Relaxed structures: SnP2O6F2

Sheets with different numbers of (0001) layers were taken from layered SnP2O6F2, stacked as in the bulk. Indices refer to the conventional cell of the ordered crystal (P-3). Each sheet stands free in vacuum, and its atoms and in-plane lattice relaxed.

SnP2O6F2 (P-3), relaxed in HSE06+D3 (VASP):
{"group": "P-3", "cell": {"a": 5.076, "c": 6.71}, "sites": [["F", "2d", "1/3", "2/3", 0.4646], ["O", "6g", 0.0803, 0.3562, 0.1762], ["P", "2d", "1/3", "2/3", 0.2355], ["Sn", "1a", 0, 0, 0]]}

SnP2O6F2 (P-3), relaxed in LDA (SIESTA):
{"group": "P-3", "cell": {"a": 4.877, "c": 6.562}, "sites": [["F", "2d", "1/3", "2/3", 0.4807], ["O", "6g", 0.0389, 0.3566, 0.1826], ["P", "2d", "1/3", "2/3", 0.2428], ["Sn", "1a", 0, 0, 0]]}

A sheet of SnP2O6F2 (P-3), 1 layer, relaxed in HSE06+D3 (VASP):
11
Lattice="5.047 0 0 -2.5235 4.3708 0 0 0 19.3208" pbc="T T F"
F 0 2.914 6.532
P 0 2.914 8.068
O -0.519 1.557 8.472
O 1.434 3.143 8.472
O -0.916 4.041 8.472
Sn 0 0 9.66
O 3.439 0.329 10.849
O 1.089 1.228 10.849
O 3.042 2.814 10.849
P 2.523 1.457 11.253
F 2.523 1.457 12.788

A sheet of SnP2O6F2 (P-3), 1 layer, relaxed in rev-vdW-DF2 (VASP):
11
Lattice="5.0074 0 0 -2.5037 4.3366 0 0 0 19.3208" pbc="T T F"
F 0 2.891 6.489
P 0 2.891 8.047
O -0.6 1.546 8.452
O 1.465 3.044 8.452
O -0.865 4.083 8.452
Sn 0 0 9.66
O 3.369 0.254 10.869
O 1.039 1.292 10.869
O 3.103 2.791 10.869
P 2.504 1.446 11.274
F 2.504 1.446 12.832

A sheet of SnP2O6F2 (P-3), 1 layer, relaxed in r2SCAN+D3(BJ) (VASP):
11
Lattice="4.9926 0 0 -2.4963 4.3237 0 0 0 19.3208" pbc="T T F"
F 0 2.882 6.521
P 0 2.882 8.061
O -0.57 1.542 8.465
O 1.446 3.06 8.465
O -0.876 4.046 8.465
Sn 0 0 9.66
O 3.373 0.278 10.855
O 1.05 1.264 10.855
O 3.066 2.782 10.855
P 2.496 1.441 11.26
F 2.496 1.441 12.8

A sheet of SnP2O6F2 (P-3), 1 layer, relaxed in LDA (SIESTA):
11
Lattice="4.8599 0 0 -2.4299 4.2088 0 0 0 19.3208" pbc="T T F"
F 0 2.806 6.506
P 0 2.806 8.064
O -0.691 1.501 8.46
O 1.476 2.86 8.46
O -0.785 4.057 8.46
Sn 0 0 9.66
O 3.215 0.152 10.86
O 0.954 1.349 10.86
O 3.121 2.708 10.86
P 2.43 1.403 11.257
F 2.43 1.403 12.815

A sheet of SnP2O6F2 (P-3), 2 layers, relaxed in HSE06+D3 (VASP):
22
Lattice="5.0534 0 0 -2.5267 4.3764 0 0 0 26.063" pbc="T T F"
F 0 2.918 6.515
P 0 2.918 8.05
O -0.515 1.56 8.454
O 1.434 3.15 8.454
O -0.918 4.043 8.454
Sn 0 0 9.641
O 3.449 0.337 10.829
O 1.094 1.221 10.829
O 3.037 2.818 10.829
P 2.527 1.459 11.229
F 2.527 1.459 12.766
F 0 2.918 13.297
P 0 2.918 14.834
O -0.51 1.558 15.234
O 1.433 3.155 15.234
O -0.922 4.039 15.234
Sn 0 0 16.422
O 3.445 0.334 17.609
O 1.093 1.226 17.609
O 3.042 2.817 17.609
P 2.527 1.459 18.012
F 2.527 1.459 19.548

A sheet of SnP2O6F2 (P-3), 2 layers, relaxed in rev-vdW-DF2 (VASP):
22
Lattice="5.0196 0 0 -2.5098 4.3471 0 0 0 26.063" pbc="T T F"
F 0 2.898 6.454
P 0 2.898 8.012
O -0.595 1.551 8.417
O 1.464 3.056 8.417
O -0.869 4.087 8.417
Sn 0 0 9.621
O 3.383 0.263 10.828
O 1.046 1.286 10.828
O 3.1 2.798 10.828
P 2.51 1.449 11.229
F 2.51 1.449 12.789
F 0 2.898 13.274
P 0 2.898 14.834
O -0.591 1.549 15.235
O 1.464 3.061 15.235
O -0.873 4.084 15.235
Sn 0 0 16.442
O 3.379 0.26 17.646
O 1.045 1.291 17.646
O 3.105 2.796 17.646
P 2.51 1.449 18.051
F 2.51 1.449 19.609

A sheet of SnP2O6F2 (P-3), 2 layers, relaxed in r2SCAN+D3(BJ) (VASP):
22
Lattice="5.0015 0 0 -2.5008 4.3314 0 0 0 26.063" pbc="T T F"
F 0 2.888 6.505
P 0 2.888 8.045
O -0.565 1.545 8.45
O 1.445 3.07 8.45
O -0.881 4.048 8.45
Sn 0 0 9.643
O 3.385 0.287 10.838
O 1.057 1.257 10.838
O 3.061 2.788 10.838
P 2.501 1.444 11.24
F 2.501 1.444 12.782
F 0 2.888 13.281
P 0 2.888 14.823
O -0.56 1.543 15.225
O 1.444 3.075 15.225
O -0.884 4.045 15.225
Sn 0 0 16.42
O 3.381 0.283 17.613
O 1.056 1.261 17.613
O 3.065 2.787 17.613
P 2.501 1.444 18.018
F 2.501 1.444 19.558

A sheet of SnP2O6F2 (P-3), 2 layers, relaxed in LDA (SIESTA):
22
Lattice="4.868 0 0 -2.434 4.2158 0 0 0 26.063" pbc="T T F"
F 0 2.811 6.593
P 0 2.811 8.151
O -0.687 1.504 8.547
O 1.475 2.869 8.547
O -0.788 4.059 8.547
Sn 0 0 9.746
O 3.224 0.159 10.945
O 0.96 1.344 10.945
O 3.118 2.713 10.945
P 2.434 1.405 11.34
F 2.434 1.405 12.901
F 0 2.811 13.162
P 0 2.811 14.723
O -0.684 1.503 15.118
O 1.474 2.872 15.118
O -0.79 4.057 15.118
Sn 0 0 16.317
O 3.222 0.157 17.516
O 0.959 1.347 17.516
O 3.121 2.712 17.516
P 2.434 1.405 17.912
F 2.434 1.405 19.47
